Relaxed structures: ScIn3O6

In ScIn3O6, one In atom in 9 (site 1 of 3) was replaced by Ga, Sn or La. All runs used one cell of 30 atoms, in which the atoms and the lattice relaxed.

Ga substituting for In (site 1 of 3) in ScIn3O6 (R3), 1 in 9, relaxed in PBE (VASP):
30
Lattice="-2.7393 -4.7447 0 5.4787 0 0 0 0 14.6185" pbc="T T T"
In 2.739 -1.582 0.33
O 0.883 -4.572 1.211
O -1.662 -3.223 1.211
O 0.779 -1.694 1.211
Sc 0 0 2.143
In 0 -3.163 2.8
O 1.954 -3.347 3.655
O 4.661 -1.379 3.655
O 1.603 -0.019 3.655
In 2.739 -1.582 4.584
In 0 0 5.294
O 3.629 -2.975 6.14
O 1.088 -1.656 6.14
O 3.501 -0.114 6.14
Sc 0 -3.163 7.035
In 2.739 -1.582 7.766
O -0.964 -4.54 8.545
O 1.674 -3.309 8.545
O -0.711 -1.64 8.545
Ga 0 0 9.437
In 0 -3.163 10.098
O 3.469 -3.306 10.872
O 0.881 -1.351 10.872
O 3.868 -0.087 10.872
Sc 2.739 -1.582 11.8
In 0 0 12.482
O 1.908 -2.955 13.321
O 4.344 -1.615 13.321
O 1.966 -0.175 13.321
In 0 -3.163 14.276

Sn substituting for In (site 1 of 3) in ScIn3O6 (R3), 1 in 9, relaxed in PBE (VASP):
30
Lattice="-2.7709 -4.7994 0 5.5418 0 0 0 0 14.7289" pbc="T T T"
In 2.771 -1.6 0.39
O 0.906 -4.617 1.212
O -1.681 -3.276 1.212
O 0.775 -1.706 1.212
Sc 0 0 2.146
In 0 -3.2 2.822
O 1.98 -3.387 3.662
O 4.714 -1.391 3.662
O 1.619 -0.022 3.662
In 2.771 -1.6 4.555
In 0 0 5.279
O 3.678 -3.015 6.159
O 1.092 -1.678 6.159
O 3.543 -0.107 6.159
Sc 0 -3.2 7.008
In 2.771 -1.6 7.718
O -0.904 -4.59 8.6
O 1.656 -3.287 8.6
O -0.752 -1.721 8.6
Sn 0 0 9.536
In 0 -3.2 10.201
O 3.517 -3.343 10.993
O 0.888 -1.375 10.993
O 3.907 -0.082 10.993
Sc 2.771 -1.6 11.975
In 0 0 12.715
O 1.924 -2.971 13.435
O 4.382 -1.648 13.435
O 2.007 -0.181 13.435
In 0 -3.2 14.406

La substituting for In (site 1 of 3) in ScIn3O6 (R3), 1 in 9, relaxed in PBE (VASP):
30
Lattice="-2.7884 -4.8296 0 5.5768 0 0 0 0 14.8025" pbc="T T T"
In 2.788 -1.61 0.394
O 0.894 -4.65 1.245
O -1.686 -3.279 1.245
O 0.792 -1.73 1.245
Sc 0 0 2.108
In 0 -3.22 2.807
O 1.991 -3.398 3.642
O 4.735 -1.407 3.642
O 1.639 -0.025 3.642
In 2.788 -1.61 4.55
In 0 0 5.218
O 3.669 -3.075 6.138
O 1.079 -1.639 6.138
O 3.617 -0.115 6.138
Sc 0 -3.22 7.097
In 2.788 -1.61 7.633
O -0.594 -4.651 8.602
O 1.536 -3.018 8.602
O -0.942 -1.99 8.602
La 0 0 9.351
In 0 -3.22 10.336
O 3.607 -3.318 11.199
O 0.9 -1.464 11.199
O 3.858 -0.047 11.199
Sc 2.788 -1.61 12.079
In 0 0 12.73
O 1.964 -3.022 13.595
O 4.424 -1.618 13.595
O 1.977 -0.189 13.595
In 0 -3.22 14.467
